Relaxed structures: NbS2

Sheets with different numbers of (0001) layers were taken from layered NbS2, stacked as in the bulk. Each sheet stands free in vacuum, and its atoms and in-plane lattice relaxed.

NbS2 (R3m), relaxed in rVV10 (our DFT code):
{"group": "R3m", "cell": {"a": 3.398, "c": 53.573}, "sites": [["Nb", "3a", 0, 0, 0.0089], ["Nb", "3a", 0, 0, 0.1195], ["Nb", "3a", 0, 0, 0.2306], ["S", "3a", 0, 0, 0.4238], ["S", "3a", 0, 0, 0.5349], ["S", "3a", 0, 0, 0.6463], ["S", "3a", 0, 0, 0.7047], ["S", "3a", 0, 0, 0.8152], ["S", "3a", 0, 0, 0.9262]]}

NbS2 (R3m), relaxed in vdW-DF2 (SIESTA):
{"group": "R3m", "cell": {"a": 3.491, "c": 55.881}, "sites": [["Nb", "3a", 0, 0, 0.7114], ["Nb", "3a", 0, 0, 0.8224], ["Nb", "3a", 0, 0, 0.9331], ["S", "3a", 0, 0, 0.0171], ["S", "3a", 0, 0, 0.128], ["S", "3a", 0, 0, 0.2384], ["S", "3a", 0, 0, 0.2947], ["S", "3a", 0, 0, 0.4058], ["S", "3a", 0, 0, 0.5167]]}

A sheet of NbS2 (R3m), 1 layer, relaxed in r2SCAN+D3(BJ) (our DFT code):
3
Lattice="3.3802 0 0 -1.6901 2.9273 0 0 0 16.106" pbc="T T F"
S 1.446 1.004 6.528
Nb 3.136 0.028 8.052
S -0.245 1.979 9.576

A sheet of NbS2 (R3m), 1 layer, relaxed in rVV10 (our DFT code):
3
Lattice="3.4142 0 0 -1.7071 2.9568 0 0 0 16.106" pbc="T T F"
S 1.46 1.014 6.507
Nb 3.167 0.028 8.052
S -0.247 1.999 9.598

A sheet of NbS2 (R3m), 1 layer, relaxed in vdW-DF2 (SIESTA):
3
Lattice="3.509 0 0 -1.7545 3.0389 0 0 0 16.106" pbc="T T F"
S 1.501 1.042 6.513
Nb 3.255 0.029 8.052
S -0.254 2.055 9.592

A sheet of NbS2 (R3m), 2 layers, relaxed in r2SCAN+D3(BJ) (our DFT code):
6
Lattice="3.3742 0 0 -1.6871 2.9221 0 0 0 22.0532" pbc="T T F"
S 1.443 1.002 6.56
Nb 3.13 0.028 8.09
S -0.244 1.976 9.612
S 1.443 1.002 12.441
Nb 3.13 0.028 13.963
S -0.244 1.976 15.493

A sheet of NbS2 (R3m), 2 layers, relaxed in rVV10 (our DFT code):
6
Lattice="3.4111 0 0 -1.7055 2.9541 0 0 0 22.0532" pbc="T T F"
S 1.459 1.013 6.517
Nb 3.164 0.028 8.068
S -0.247 1.998 9.613
S 1.459 1.013 12.44
Nb 3.164 0.028 13.985
S -0.247 1.998 15.536

A sheet of NbS2 (R3m), 2 layers, relaxed in vdW-DF2 (SIESTA):
6
Lattice="3.5097 0 0 -1.7548 3.0395 0 0 0 22.0532" pbc="T T F"
S 1.501 1.042 6.409
Nb 3.256 0.029 7.951
S -0.254 2.055 9.49
S 1.501 1.042 12.563
Nb 3.256 0.029 14.102
S -0.254 2.055 15.644

A sheet of NbS2 (R3m), 4 layers, relaxed in r2SCAN+D3(BJ) (our DFT code):
12
Lattice="3.362 0 0 -1.681 2.9116 0 0 0 33.9551" pbc="T T F"
S 1.438 0.998 6.599
Nb 3.119 0.028 8.134
S -0.243 1.969 9.661
S 1.438 0.998 12.489
Nb 3.119 0.028 14.02
S -0.243 1.969 15.547
S 1.438 0.998 18.416
Nb -0.243 1.969 19.96
S 1.438 0.998 21.495
S 3.119 0.028 24.302
Nb -0.243 1.969 25.825
S 1.438 0.998 27.362

A sheet of NbS2 (R3m), 4 layers, relaxed in rVV10 (our DFT code):
12
Lattice="3.4006 0 0 -1.7003 2.945 0 0 0 33.9551" pbc="T T F"
S 1.454 1.01 6.516
Nb 3.155 0.028 8.072
S -0.246 1.991 9.622
S 1.454 1.01 12.444
Nb 3.155 0.028 13.998
S -0.246 1.991 15.549
S 1.454 1.01 18.413
Nb -0.246 1.991 19.98
S 1.454 1.01 21.538
S 3.155 0.028 24.342
Nb -0.246 1.991 25.889
S 1.454 1.01 27.446

A sheet of NbS2 (R3m), 4 layers, relaxed in vdW-DF2 (SIESTA):
12
Lattice="3.4946 0 0 -1.7473 3.0264 0 0 0 33.9551" pbc="T T F"
S 1.494 1.038 6.146
Nb 3.242 0.029 7.695
S -0.253 2.046 9.24
S 1.494 1.038 12.315
Nb 3.242 0.029 13.864
S -0.253 2.046 15.408
S 1.494 1.038 18.526
Nb -0.253 2.046 20.101
S 1.494 1.038 21.67
S 3.242 0.029 24.737
Nb -0.253 2.046 26.278
S 1.494 1.038 27.829
